Crystal record: Ta2Co2AlAs (Ama2)

This crystal was derived from Ta2Co2AlSb (I-42d) by replacing Sb by As, then rearranging the Al and As atoms into a pattern of space group Ama2.

How was it computed?
Structure relaxed by HSE06 in the program VASP. Relaxed separately: r2SCAN (VASP) and the machine-learned potential MACE-MPA-0.

Computing times, on virtual CPUs of a shared Intel Xeon server
Method | k-points | One run
HSE06 (VASP) | 2×2×2 | 18 min on 16 CPUs
r2SCAN (VASP) | 3×3×3 | 4.5 min on 6 CPUs
MS1 (VASP) | 3×3×3 | 11 min on 2 CPUs
MACE-MPA-0 | n/a | under 1 s on 1 CPU
One run is the wall time to compute the 24-atom cell from scratch, at fixed geometry with those k-points, plus any analysis of its bands, orbitals and charges, which differs between methods. Semilocal runs correct the energies, forces and stresses of HSE06 (VASP) for a coarse k-mesh, and a single run's time leaves them out.

The properties listed below are for a state with no moment on Co. The HSE06 k-mesh is coarse, which can put its gap about 0.1 eV off.

What does the calculation predict?
Property | HSE06 | r2SCAN | MACE-MPA-0
Band gap (eV) | 1.21 | 0.93 | n/a
Formation energy (eV/atom) | −0.386 | −0.457 | −0.246
Volume per atom (Å³) | 15.04 | 15.30 | 15.70
Bulk modulus (GPa) | n/a | n/a | 196
Harmonic-mean hole mass (m_e) | n/a | 0.55 | n/a

In HSE06 the gap is nearly direct in this ordered cell; the conduction edge is mainly Co d.

What is known of its stability?
At 0 K, MACE-MPA-0 finds no imaginary vibration at the zone centre. In HSE06 another ordering, of space group Fdd2, lies 7 meV/atom lower.

Where are the atoms?
Orthorhombic, Ama2 (No. 40), with a = 7.986 Å, b = 7.987 Å, c = 11.319 Å
Al 4b (1/4, 0.249, 0.7498), 4a (0, 0, 0.9998)
As 4a (0, 0, 0.5007), 4b (1/4, 0.251, 0.2500)
Co 8c (0.004, 0.251, 0.1251), 4b (1/4, 0.004, 0.3757), 4b (1/4, 0.496, 0.3746)
Ta 4b (3/4, 0.247, 0.0031), 4b (1/4, 0.245, 0.9960), 4a (0, 0, 0.2481), 4a (0, 0, 0.7521)